Computed properties of Sr4RhAg3 (R-3m)

This crystal was modelled from Ca4RhAg3 (R-3m) by replacing Ca by Sr.

Structure relaxed by r2SCAN in our DFT code. Relaxed separately: the hybrid HSE06 (our DFT code), PBEsol (our DFT code) and the machine-learned potential PET-MAD-S 1.6.

Computing times, on virtual CPUs of a shared AMD EPYC server
Method | k-points | One run
r2SCAN (our DFT code) | 9×9×9 | 1.7 min on 1 CPU
PBEsol (our DFT code) | 9×9×9 | 61 s on 1 CPU
LAK (VASP) | 9×9×9 | not given
mBEEF (VASP) | 9×9×9 | not given
HSE06 (our DFT code) | 7×7×7 | 66 s on 12 CPUs
PET-MAD-S 1.6 | n/a | 1.3 s on 1 CPU
One run is the wall time to compute the 8-atom cell from scratch, at fixed geometry with those k-points, plus any analysis of its bands, orbitals and charges, which differs between methods.

HSE06 tends to make a metal's bands too wide and its moments too large, so a GGA is often nearer to measurement. The density of states is a broadened average over interpolated bands, and can be 20% or more from the value at the Fermi level itself.

The crystal is trigonal (R-3m). Its primitive cell in POSCAR format:
Sr4RhAg3
1.0
-5.4059 0 0
2.703 -4.6817 0
2.703 1.5606 8.7841
Sr Rh Ag
4 1 3
Direct
0.2374 0.1187 0.3561
0.7626 0.8813 0.6439
0.7392 0.3696 0.1088
0.2608 0.6304 0.8912
0 0 0
0 0.5 0.5
0.4954 0.2477 0.7431
0.5046 0.7523 0.2569

At 0 K, PBEsol finds no imaginary vibration at the zone centre.

Formation energy (eV/atom): r2SCAN gives −0.214, HSE06 gives −0.212, PBEsol gives −0.185, PET-MAD-S 1.6 gives −0.222
Volume per atom (Å³): r2SCAN gives 27.79, HSE06 gives 28.87, PBEsol gives 26.60, PET-MAD-S 1.6 gives 27.53
Bulk modulus (GPa): r2SCAN gives 36, HSE06 gives 31, PBEsol gives 38, PET-MAD-S 1.6 gives 40
Density of states at E_F (states/eV per atom): r2SCAN gives 0.53, HSE06 gives 0.46, PBEsol gives 0.53
Shear modulus (GPa): r2SCAN gives 16, HSE06 gives 15, PBEsol gives 17, PET-MAD-S 1.6 gives 16
Debye temperature from elasticity (K): r2SCAN gives 181, HSE06 gives 177, PBEsol gives 187, PET-MAD-S 1.6 gives 184
Highest phonon at Γ (cm⁻¹): PBEsol gives 134, PET-MAD-S 1.6 gives 133

It has no band gap in r2SCAN, and the states at the Fermi level are mainly Sr s and Sr d. It has none in HSE06 either.